Relaxed structures: GeSi2C2Sn

Films of GeSi2C2Sn with (100) faces were cut to different thicknesses. Each has the bulk's composition, and bare surfaces. Indices refer to the conventional cell of the ordered crystal (I-4m2). The in-plane lattice was held at the bulk's, and all atoms relaxed.

The (100) surface of GeSi2C2Sn (I-4m2), 3.5 Å film, relaxed in PBE (GPAW):
12
Lattice="3.5156 0 0 0 15.3427 0 0 0 14.7559" pbc="T T F"
Ge 1.758 7.871 4.457
Si 0 8.859 5.641
Si 1.758 6.069 6.015
C 0 5.389 6.453
C 0 10.38 6.577
Sn 1.758 11.296 7.168
Sn 0 3.625 7.588
C 1.758 2.709 8.179
C 1.758 13.06 8.303
Si 0 13.74 8.741
Si 1.758 1.188 9.115
Ge 0 0.2 10.299

The (100) surface of GeSi2C2Sn (I-4m2), 5.3 Å film, relaxed in PBE (GPAW):
18
Lattice="3.5156 0 0 0 15.3427 0 0 0 16.5118" pbc="T T F"
Ge 1.758 7.467 5.937
C 1.758 12.885 6.525
C 1.758 2.719 6.586
Sn 0 3.916 6.569
Si 0 13.588 6.621
Si 0 8.78 6.97
Ge 0 0.094 8.256
Si 1.758 1.946 8.256
C 0 5.402 8.256
Si 1.758 6.437 8.256
C 0 10.146 8.256
Sn 1.758 11.513 8.256
Si 0 8.78 9.542
C 1.758 2.719 9.926
Sn 0 3.916 9.943
Si 0 13.588 9.891
C 1.758 12.885 9.987
Ge 1.758 7.467 10.575

The (100) surface of GeSi2C2Sn (I-4m2), 7.0 Å film, relaxed in PBE (GPAW):
24
Lattice="3.5156 0 0 0 15.3427 0 0 0 18.2677" pbc="T T F"
Si 0 13.488 6.345
Ge 1.758 7.242 6.356
C 1.758 3.099 6.531
C 1.758 12.75 6.453
Sn 0 4.255 6.697
Si 0 8.532 7.417
Ge 0 0.193 7.603
Si 1.758 1.84 7.835
Sn 1.758 11.339 8.126
C 0 10.017 8.525
C 0 5.328 8.653
Si 1.758 6.303 8.731
Si 0 13.974 9.537
C 1.758 12.999 9.614
C 1.758 2.345 9.743
Sn 0 3.668 10.142
Si 0 9.512 10.433
Ge 1.758 7.864 10.665
Si 1.758 0.861 10.851
Sn 1.758 11.926 11.571
C 0 10.771 11.737
C 0 5.079 11.815
Si 1.758 5.816 11.922
Ge 0 14.913 11.911
